Ca2Pd2Al4SiGe (Amm2)

This crystal was built from CaPdGa2Ge (I4mm) by replacing Ga by Al, then replacing 50% of the Ge by Si in an ordered pattern.

Our DFT code relaxed the cell in r2SCAN, with our DFT code's soft PAW datasets, plane waves to 500 eV, Gaussian smearing of 0.1 eV. A copy was also relaxed with the hybrid HSE06 (our DFT code), the machine-learned potential PET-MAD-S 1.6 and rMS-RPBEl (VASP).

Computing times, on virtual CPUs of a shared AMD EPYC server
Method | k-points | One run
r2SCAN (our DFT code) | 6×6×6 | 2.2 min on 1 CPU
rMS-RPBEl (VASP) | 6×6×6 | not given
LAK (VASP) | 6×6×6 | not given
HSE06 (our DFT code) | 6×6×6 | 2.3 min on 6 CPUs
PET-MAD-S 1.6 | n/a | under 1 s on 1 CPU
One run is the wall time to compute the 10-atom cell from scratch, at fixed geometry with those k-points, plus any analysis of its bands, orbitals and charges, which differs between methods.

HSE06 tends to make a metal's bands too wide and its moments too large, so a GGA is often nearer to measurement. rMS-RPBEl is a regularised meta-GGA “made simple”, meant for molecules on metals. The density of states is a broadened average over interpolated bands, and can be 20% or more from the value at the Fermi level itself.

data_Ca2Pd2Al4SiGe
_symmetry_space_group_name_H-M 'Amm2'
_symmetry_Int_Tables_number 38
_cell_length_a 5.743
_cell_length_b 5.736
_cell_length_c 11.369
_cell_angle_alpha 90
_cell_angle_beta 90
_cell_angle_gamma 90
loop_
_atom_site_label
_atom_site_fract_x
_atom_site_fract_y
_atom_site_fract_z
Ca1 0 0 0.9972
Ca2 0.5 0 0.4972
Al1 0.253 0.2514 0.2482
Si1 0.5 0 0.8961
Ge1 0 0 0.3956
Pd1 0 0 0.6215
Pd2 0.5 0 0.1162

Property | r2SCAN | HSE06 | PET-MAD-S 1.6 | rMS-RPBEl
Formation energy (eV/atom) | −0.730 | −0.761 | −0.711 | −0.677
Volume per atom (Å³) | 18.73 | 18.76 | 18.83 | 19.12
Bulk modulus (GPa) | 89 | 88 | 83 | n/a
Density of states within 0.4 eV of E_F (states/eV per atom) | 0.24 | 0.19 | n/a | 0.26
Shear modulus (GPa) | 53 | 55 | 43 | n/a
Debye temperature from elasticity (K) | 429 | 436 | 391 | n/a

It has no band gap in r2SCAN. It has none in HSE06 either.

At 0 K, PBEsol in our DFT code finds no imaginary vibration at the zone centre.